Relaxed structures: COTe

Hydrostatic pressure was applied to COTe. The atoms and the lattice relaxed at each pressure.

COTe (R3m), relaxed in PBEsol+D3 (GPAW):
{"group": "R3m", "cell": {"a": 6.475, "c": 6.149}, "sites": [["C", "3a", 0, 0, 0.8178], ["O", "3a", 0, 0, 0.0077], ["Te", "3a", 0, 0, 0.5048]]}

COTe (R3m), relaxed in optB88-vdW (CP2K):
{"group": "R3m", "cell": {"a": 6.678, "c": 6.242}, "sites": [["C", "3a", 0, 0, 0.8184], ["O", "3a", 0, 0, 0.0063], ["Te", "3a", 0, 0, 0.5055]]}

COTe (R3m), at 0.5 GPa, relaxed in HSE06+D3 (VASP):
{"group": "R3m", "cell": {"a": 6.76, "c": 6.224}, "sites": [["C", "3a", 0, 0, 0.8179], ["O", "3a", 0, 0, 0.0037], ["Te", "3a", 0, 0, 0.5086]]}

COTe (R3m), at 0.5 GPa, relaxed in rVV10 (our DFT code):
{"group": "R3m", "cell": {"a": 6.481, "c": 6.158}, "sites": [["C", "3a", 0, 0, 0.819], ["O", "3a", 0, 0, 0.0089], ["Te", "3a", 0, 0, 0.5023]]}

COTe (R3m), at 0.5 GPa, relaxed in r2SCAN+D3(BJ) (our DFT code):
{"group": "R3m", "cell": {"a": 6.551, "c": 6.204}, "sites": [["C", "3a", 0, 0, 0.8181], ["O", "3a", 0, 0, 0.0044], ["Te", "3a", 0, 0, 0.5077]]}

COTe (R3m), at 0.5 GPa, relaxed in optB88-vdW (CP2K):
{"group": "R3m", "cell": {"a": 6.513, "c": 6.195}, "sites": [["C", "3a", 0, 0, 0.8186], ["O", "3a", 0, 0, 0.008], ["Te", "3a", 0, 0, 0.5036]]}

COTe (R3m), at 1 GPa, relaxed in HSE06+D3 (VASP):
{"group": "R3m", "cell": {"a": 6.595, "c": 6.161}, "sites": [["C", "3a", 0, 0, 0.8181], ["O", "3a", 0, 0, 0.0059], ["Te", "3a", 0, 0, 0.5062]]}

COTe (R3m), at 1 GPa, relaxed in rVV10 (our DFT code):
{"group": "R3m", "cell": {"a": 6.371, "c": 6.124}, "sites": [["C", "3a", 0, 0, 0.8191], ["O", "3a", 0, 0, 0.0101], ["Te", "3a", 0, 0, 0.501]]}

COTe (R3m), at 1 GPa, relaxed in r2SCAN+D3(BJ) (our DFT code):
{"group": "R3m", "cell": {"a": 6.419, "c": 6.158}, "sites": [["C", "3a", 0, 0, 0.8183], ["O", "3a", 0, 0, 0.0061], ["Te", "3a", 0, 0, 0.5059]]}

COTe (R3m), at 1 GPa, relaxed in optB88-vdW (CP2K):
{"group": "R3m", "cell": {"a": 6.393, "c": 6.163}, "sites": [["C", "3a", 0, 0, 0.8188], ["O", "3a", 0, 0, 0.0091], ["Te", "3a", 0, 0, 0.5023]]}

COTe (R3m), at 2 GPa, relaxed in HSE06+D3 (VASP):
{"group": "R3m", "cell": {"a": 6.354, "c": 6.084}, "sites": [["C", "3a", 0, 0, 0.8185], ["O", "3a", 0, 0, 0.0087], ["Te", "3a", 0, 0, 0.5031]]}

COTe (R3m), at 2 GPa, relaxed in rVV10 (our DFT code):
{"group": "R3m", "cell": {"a": 6.208, "c": 6.07}, "sites": [["C", "3a", 0, 0, 0.8192], ["O", "3a", 0, 0, 0.0121], ["Te", "3a", 0, 0, 0.4988]]}

COTe (R3m), at 2 GPa, relaxed in r2SCAN+D3(BJ) (our DFT code):
{"group": "R3m", "cell": {"a": 6.234, "c": 6.09}, "sites": [["C", "3a", 0, 0, 0.8185], ["O", "3a", 0, 0, 0.0085], ["Te", "3a", 0, 0, 0.5031]]}

COTe (R3m), at 2 GPa, relaxed in PBEsol+D3 (GPAW):
{"group": "R3m", "cell": {"a": 6.067, "c": 5.985}, "sites": [["C", "3a", 0, 0, 0.8185], ["O", "3a", 0, 0, 0.0139], ["Te", "3a", 0, 0, 0.4978]]}

COTe (R3m), at 2 GPa, relaxed in optB88-vdW (CP2K):
{"group": "R3m", "cell": {"a": 6.219, "c": 6.113}, "sites": [["C", "3a", 0, 0, 0.8189], ["O", "3a", 0, 0, 0.0109], ["Te", "3a", 0, 0, 0.5005]]}
